Relaxed structures: MgLa2Ir3Ge4

In MgLa2Ir3Ge4, one Ge atom in 12 (site 1 of 3) was replaced by Ga, Sb or Pb. All runs used one cell of 30 atoms, in which the atoms and the lattice relaxed.

MgLa2Ir3Ge4 (C222), relaxed in r2SCAN:
{"group": "C222", "cell": {"a": 6.117, "b": 6.127, "c": 10.385}, "sites": [["Ge", "2c", 0, 0.5, 0.5], ["Ge", "2d", 0, 0, 0.5], ["Ge", "4k", 0.25, 0.25, 0.1432], ["Ir", "2b", 0, 0.5, 0], ["Ir", "4k", 0.25, 0.25, 0.3802], ["La", "4k", 0.25, 0.25, 0.7377], ["Mg", "2a", 0, 0, 0]]}

MgLa2Ir3Ge4 (C222), relaxed in PBEsol:
{"group": "C222", "cell": {"a": 6.072, "b": 6.081, "c": 10.332}, "sites": [["Ge", "2c", 0, 0.5, 0.5], ["Ge", "2d", 0, 0, 0.5], ["Ge", "4k", 0.25, 0.25, 0.1433], ["Ir", "2b", 0, 0.5, 0], ["Ir", "4k", 0.25, 0.25, 0.3795], ["La", "4k", 0.25, 0.25, 0.7372], ["Mg", "2a", 0, 0, 0]]}

MgLa2Ir3Ge4 (C222), relaxed in HSE06:
{"group": "C222", "cell": {"a": 6.096, "b": 6.11, "c": 10.367}, "sites": [["Ge", "2c", 0, 0.5, 0.5], ["Ge", "2d", 0, 0, 0.5], ["Ge", "4k", 0.25, 0.25, 0.1441], ["Ir", "2b", 0, 0.5, 0], ["Ir", "4k", 0.25, 0.25, 0.3806], ["La", "4k", 0.25, 0.25, 0.7369], ["Mg", "2a", 0, 0, 0]]}

Ga substituting for Ge (site 1 of 3) in MgLa2Ir3Ge4 (C222), 1 in 12, relaxed in r2SCAN:
{"group": "C222", "cell": {"a": 6.104, "b": 18.294, "c": 10.45}, "sites": [["Ga", "2c", 0, 0.5, 0.5], ["Ge", "2d", 0, 0, 0.5], ["Ge", "4h", 0, 0.167, 0.5], ["Ge", "4h", 0, 0.3353, 0.5], ["Ge", "4k", 0.25, 0.25, 0.1445], ["Ge", "8l", 0.2479, 0.4167, 0.8579], ["Ir", "2b", 0, 0.5, 0], ["Ir", "4g", 0, 0.1662, 0], ["Ir", "4k", 0.25, 0.25, 0.3808], ["Ir", "8l", 0.2473, 0.0835, 0.6227], ["La", "4k", 0.25, 0.25, 0.737], ["La", "8l", 0.2488, 0.0834, 0.2614], ["Mg", "2a", 0, 0, 0], ["Mg", "4g", 0, 0.3322, 0]]}

Ga substituting for Ge (site 1 of 3) in MgLa2Ir3Ge4 (C222), 1 in 12, relaxed in PBEsol:
{"group": "C222", "cell": {"a": 6.056, "b": 18.151, "c": 10.408}, "sites": [["Ga", "2c", 0, 0.5, 0.5], ["Ge", "2d", 0, 0, 0.5], ["Ge", "4h", 0, 0.1669, 0.5], ["Ge", "4h", 0, 0.3352, 0.5], ["Ge", "4k", 0.25, 0.25, 0.1446], ["Ge", "8l", 0.2481, 0.4167, 0.8578], ["Ir", "2b", 0, 0.5, 0], ["Ir", "4g", 0, 0.1664, 0], ["Ir", "4k", 0.25, 0.25, 0.3798], ["Ir", "8l", 0.2473, 0.0835, 0.6235], ["La", "4k", 0.25, 0.25, 0.7365], ["La", "8l", 0.249, 0.0834, 0.2619], ["Mg", "2a", 0, 0, 0], ["Mg", "4g", 0, 0.3322, 0]]}

Ga substituting for Ge (site 1 of 3) in MgLa2Ir3Ge4 (C222), 1 in 12, relaxed in HSE06:
{"group": "C222", "cell": {"a": 6.09, "b": 18.24, "c": 10.43}, "sites": [["Ga", "2c", 0, 0.5, 0.5], ["Ge", "2d", 0, 0, 0.5], ["Ge", "4h", 0, 0.1673, 0.5], ["Ge", "4h", 0, 0.335, 0.5], ["Ge", "4k", 0.25, 0.25, 0.145], ["Ge", "8l", 0.2473, 0.4169, 0.8569], ["Ir", "2b", 0, 0.5, 0], ["Ir", "4g", 0, 0.1659, 0], ["Ir", "4k", 0.25, 0.25, 0.3807], ["Ir", "8l", 0.2476, 0.0837, 0.6222], ["La", "4k", 0.25, 0.25, 0.7367], ["La", "8l", 0.2479, 0.0836, 0.2619], ["Mg", "2a", 0, 0, 0], ["Mg", "4g", 0, 0.3323, 0]]}

Sb substituting for Ge (site 1 of 3) in MgLa2Ir3Ge4 (C222), 1 in 12, relaxed in r2SCAN:
{"group": "C222", "cell": {"a": 6.172, "b": 18.47, "c": 10.384}, "sites": [["Ge", "2d", 0, 0, 0.5], ["Ge", "4h", 0, 0.1692, 0.5], ["Ge", "4h", 0, 0.3314, 0.5], ["Ge", "4k", 0.25, 0.25, 0.1415], ["Ge", "8l", 0.2479, 0.4173, 0.8579], ["Ir", "2b", 0, 0.5, 0], ["Ir", "4g", 0, 0.1657, 0], ["Ir", "4k", 0.25, 0.25, 0.379], ["Ir", "8l", 0.2416, 0.0867, 0.621], ["La", "4k", 0.25, 0.25, 0.7399], ["La", "8l", 0.2455, 0.0852, 0.2592], ["Mg", "2a", 0, 0, 0], ["Mg", "4g", 0, 0.3332, 0], ["Sb", "2c", 0, 0.5, 0.5]]}

Sb substituting for Ge (site 1 of 3) in MgLa2Ir3Ge4 (C222), 1 in 12, relaxed in PBEsol:
{"group": "C222", "cell": {"a": 6.128, "b": 18.334, "c": 10.327}, "sites": [["Ge", "2d", 0, 0, 0.5], ["Ge", "4h", 0, 0.1693, 0.5], ["Ge", "4h", 0, 0.3315, 0.5], ["Ge", "4k", 0.25, 0.25, 0.1413], ["Ge", "8l", 0.2478, 0.4175, 0.8578], ["Ir", "2b", 0, 0.5, 0], ["Ir", "4g", 0, 0.1658, 0], ["Ir", "4k", 0.25, 0.25, 0.3779], ["Ir", "8l", 0.2414, 0.0869, 0.6218], ["La", "4k", 0.25, 0.25, 0.7398], ["La", "8l", 0.2456, 0.0852, 0.2597], ["Mg", "2a", 0, 0, 0], ["Mg", "4g", 0, 0.3334, 0], ["Sb", "2c", 0, 0.5, 0.5]]}

Sb substituting for Ge (site 1 of 3) in MgLa2Ir3Ge4 (C222), 1 in 12, relaxed in HSE06:
{"group": "C222", "cell": {"a": 6.153, "b": 18.409, "c": 10.367}, "sites": [["Ge", "2d", 0, 0, 0.5], ["Ge", "4h", 0, 0.169, 0.5], ["Ge", "4h", 0, 0.3315, 0.5], ["Ge", "4k", 0.25, 0.25, 0.1426], ["Ge", "8l", 0.2483, 0.4171, 0.8571], ["Ir", "2b", 0, 0.5, 0], ["Ir", "4g", 0, 0.1659, 0], ["Ir", "4k", 0.25, 0.25, 0.3795], ["Ir", "8l", 0.2423, 0.0864, 0.6205], ["La", "4k", 0.25, 0.25, 0.7387], ["La", "8l", 0.2461, 0.0851, 0.2604], ["Mg", "2a", 0, 0, 0], ["Mg", "4g", 0, 0.3331, 0], ["Sb", "2c", 0, 0.5, 0.5]]}

Pb substituting for Ge (site 1 of 3) in MgLa2Ir3Ge4 (C222), 1 in 12, relaxed in r2SCAN:
{"group": "C222", "cell": {"a": 6.164, "b": 18.502, "c": 10.433}, "sites": [["Ge", "2d", 0, 0, 0.5], ["Ge", "4h", 0, 0.171, 0.5], ["Ge", "4h", 0, 0.3321, 0.5], ["Ge", "4k", 0.25, 0.25, 0.1412], ["Ge", "8l", 0.2469, 0.4175, 0.8592], ["Ir", "2b", 0, 0.5, 0], ["Ir", "4g", 0, 0.1651, 0], ["Ir", "4k", 0.25, 0.25, 0.3779], ["Ir", "8l", 0.2329, 0.089, 0.625], ["La", "4k", 0.25, 0.25, 0.7413], ["La", "8l", 0.2449, 0.0857, 0.2574], ["Mg", "2a", 0, 0, 0], ["Mg", "4g", 0, 0.3328, 0], ["Pb", "2c", 0, 0.5, 0.5]]}

Pb substituting for Ge (site 1 of 3) in MgLa2Ir3Ge4 (C222), 1 in 12, relaxed in PBEsol:
{"group": "C222", "cell": {"a": 6.115, "b": 18.362, "c": 10.386}, "sites": [["Ge", "2d", 0, 0, 0.5], ["Ge", "4h", 0, 0.1711, 0.5], ["Ge", "4h", 0, 0.3323, 0.5], ["Ge", "4k", 0.25, 0.25, 0.1411], ["Ge", "8l", 0.2468, 0.4176, 0.8591], ["Ir", "2b", 0, 0.5, 0], ["Ir", "4g", 0, 0.1654, 0], ["Ir", "4k", 0.25, 0.25, 0.3768], ["Ir", "8l", 0.2326, 0.0891, 0.6258], ["La", "4k", 0.25, 0.25, 0.741], ["La", "8l", 0.2452, 0.0857, 0.2578], ["Mg", "2a", 0, 0, 0], ["Mg", "4g", 0, 0.3329, 0], ["Pb", "2c", 0, 0.5, 0.5]]}

Pb substituting for Ge (site 1 of 3) in MgLa2Ir3Ge4 (C222), 1 in 12, relaxed in HSE06:
{"group": "C222", "cell": {"a": 6.147, "b": 18.446, "c": 10.408}, "sites": [["Ge", "2d", 0, 0, 0.5], ["Ge", "4h", 0, 0.1709, 0.5], ["Ge", "4h", 0, 0.332, 0.5], ["Ge", "4k", 0.25, 0.25, 0.1419], ["Ge", "8l", 0.2473, 0.4174, 0.8581], ["Ir", "2b", 0, 0.5, 0], ["Ir", "4g", 0, 0.1652, 0], ["Ir", "4k", 0.25, 0.25, 0.3781], ["Ir", "8l", 0.2339, 0.0888, 0.6242], ["La", "4k", 0.25, 0.25, 0.7406], ["La", "8l", 0.2455, 0.0856, 0.2583], ["Mg", "2a", 0, 0, 0], ["Mg", "4g", 0, 0.333, 0], ["Pb", "2c", 0, 0.5, 0.5]]}
